Relaxed structures: NiAgAl3

Biaxial strain was applied to NiAgAl3 in the (0001) plane. Positive strain is tensile. The atoms and the rest of the lattice relaxed, so that the only stress is the imposed one.

NiAgAl3 (P3m1), relaxed in PBE (GPAW):
{"group": "P3m1", "cell": {"a": 4.224, "c": 15.435}, "sites": [["Ag", "1b", "1/3", "2/3", 0.608], ["Ag", "1b", "1/3", "2/3", 0.9429], ["Ag", "1c", "2/3", "1/3", 0.0594], ["Al", "1a", 0, 0, 0.0021], ["Al", "1a", 0, 0, 0.336], ["Al", "1a", 0, 0, 0.6855], ["Al", "1b", "1/3", "2/3", 0.1331], ["Al", "1b", "1/3", "2/3", 0.441], ["Al", "1b", "1/3", "2/3", 0.7761], ["Al", "1c", "2/3", "1/3", 0.2289], ["Al", "1c", "2/3", "1/3", 0.5385], ["Al", "1c", "2/3", "1/3", 0.8675], ["Ni", "1b", "1/3", "2/3", 0.287], ["Ni", "1c", "2/3", "1/3", 0.3825], ["Ni", "1c", "2/3", "1/3", 0.7115]]}

NiAgAl3 (P3m1), +1.2% biaxial strain in the (0001) plane, relaxed in PBE (GPAW):
{"group": "P3m1", "cell": {"a": 4.275, "c": 15.356}, "sites": [["Ag", "1b", "1/3", "2/3", 0.6084], ["Ag", "1b", "1/3", "2/3", 0.9439], ["Ag", "1c", "2/3", "1/3", 0.0581], ["Al", "1a", 0, 0, 0.0024], ["Al", "1a", 0, 0, 0.336], ["Al", "1a", 0, 0, 0.6856], ["Al", "1b", "1/3", "2/3", 0.1326], ["Al", "1b", "1/3", "2/3", 0.4409], ["Al", "1b", "1/3", "2/3", 0.7765], ["Al", "1c", "2/3", "1/3", 0.2285], ["Al", "1c", "2/3", "1/3", 0.5391], ["Al", "1c", "2/3", "1/3", 0.8677], ["Ni", "1b", "1/3", "2/3", 0.2868], ["Ni", "1c", "2/3", "1/3", 0.3824], ["Ni", "1c", "2/3", "1/3", 0.7111]]}

NiAgAl3 (P3m1), +2.4% biaxial strain in the (0001) plane, relaxed in PBE (GPAW):
{"group": "P3m1", "cell": {"a": 4.325, "c": 15.288}, "sites": [["Ag", "1b", "1/3", "2/3", 0.6088], ["Ag", "1b", "1/3", "2/3", 0.9449], ["Ag", "1c", "2/3", "1/3", 0.0569], ["Al", "1a", 0, 0, 0.0028], ["Al", "1a", 0, 0, 0.3359], ["Al", "1a", 0, 0, 0.6856], ["Al", "1b", "1/3", "2/3", 0.1322], ["Al", "1b", "1/3", "2/3", 0.4409], ["Al", "1b", "1/3", "2/3", 0.7769], ["Al", "1c", "2/3", "1/3", 0.2281], ["Al", "1c", "2/3", "1/3", 0.5395], ["Al", "1c", "2/3", "1/3", 0.8678], ["Ni", "1b", "1/3", "2/3", 0.2867], ["Ni", "1c", "2/3", "1/3", 0.3823], ["Ni", "1c", "2/3", "1/3", 0.7106]]}

NiAgAl3 (P3m1), +3.6% biaxial strain in the (0001) plane, relaxed in PBE (GPAW):
{"group": "P3m1", "cell": {"a": 4.376, "c": 15.229}, "sites": [["Ag", "1b", "1/3", "2/3", 0.6092], ["Ag", "1b", "1/3", "2/3", 0.9459], ["Ag", "1c", "2/3", "1/3", 0.0558], ["Al", "1a", 0, 0, 0.0031], ["Al", "1a", 0, 0, 0.3358], ["Al", "1a", 0, 0, 0.6856], ["Al", "1b", "1/3", "2/3", 0.132], ["Al", "1b", "1/3", "2/3", 0.4409], ["Al", "1b", "1/3", "2/3", 0.7773], ["Al", "1c", "2/3", "1/3", 0.2278], ["Al", "1c", "2/3", "1/3", 0.5399], ["Al", "1c", "2/3", "1/3", 0.8677], ["Ni", "1b", "1/3", "2/3", 0.2867], ["Ni", "1c", "2/3", "1/3", 0.3822], ["Ni", "1c", "2/3", "1/3", 0.7102]]}

NiAgAl3 (P3m1), +3.6% biaxial strain in the (0001) plane, other dimensions held, relaxed in PBE (GPAW):
{"group": "P3m1", "cell": {"a": 4.376, "c": 15.436}, "sites": [["Ag", "1b", "1/3", "2/3", 0.6086], ["Ag", "1b", "1/3", "2/3", 0.9448], ["Ag", "1c", "2/3", "1/3", 0.057], ["Al", "1a", 0, 0, 0.003], ["Al", "1a", 0, 0, 0.336], ["Al", "1a", 0, 0, 0.6858], ["Al", "1b", "1/3", "2/3", 0.1326], ["Al", "1b", "1/3", "2/3", 0.4406], ["Al", "1b", "1/3", "2/3", 0.7766], ["Al", "1c", "2/3", "1/3", 0.2285], ["Al", "1c", "2/3", "1/3", 0.5394], ["Al", "1c", "2/3", "1/3", 0.8674], ["Ni", "1b", "1/3", "2/3", 0.2869], ["Ni", "1c", "2/3", "1/3", 0.3822], ["Ni", "1c", "2/3", "1/3", 0.7105]]}
